Relaxed structures: HfZr3O8

A uniaxial stress strained HfZr3O8 along [001]. Positive strain is tensile. The atoms and the rest of the lattice relaxed, so that the only stress is the imposed one.

HfZr3O8 (I-42m), +0.5% uniaxial strain along [001], relaxed in PBE (VASP):
{"group": "I-42m", "cell": {"a": 5.109, "c": 10.588}, "sites": [["Hf", "2b", 0, 0, 0.5], ["O", "8i", 0.2483, 0.2483, 0.5957], ["O", "8i", 0.25, 0.25, 0.8467], ["Zr", "2a", 0, 0, 0], ["Zr", "4d", 0, 0.5, 0.25]]}

HfZr3O8 (I-42m), +1% uniaxial strain along [001], relaxed in PBE (VASP):
{"group": "I-42m", "cell": {"a": 5.106, "c": 10.641}, "sites": [["Hf", "2b", 0, 0, 0.5], ["O", "8i", 0.2483, 0.2483, 0.595], ["O", "8i", 0.2498, 0.2498, 0.846], ["Zr", "2a", 0, 0, 0], ["Zr", "4d", 0, 0.5, 0.25]]}

HfZr3O8 (I-42m), +1.5% uniaxial strain along [001], relaxed in PBE (VASP):
{"group": "I-42m", "cell": {"a": 5.104, "c": 10.694}, "sites": [["Hf", "2b", 0, 0, 0.5], ["O", "8i", 0.2482, 0.2482, 0.5943], ["O", "8i", 0.2497, 0.2497, 0.8453], ["Zr", "2a", 0, 0, 0], ["Zr", "4d", 0, 0.5, 0.25]]}

HfZr3O8 (I-42m), +1.5% uniaxial strain along [001], other dimensions held, relaxed in PBE (VASP):
{"group": "I-42m", "cell": {"a": 5.111, "c": 10.694}, "sites": [["Hf", "2b", 0, 0, 0.5], ["O", "8i", 0.2482, 0.2482, 0.5941], ["O", "8i", 0.2497, 0.2497, 0.8451], ["Zr", "2a", 0, 0, 0], ["Zr", "4d", 0, 0.5, 0.25]]}
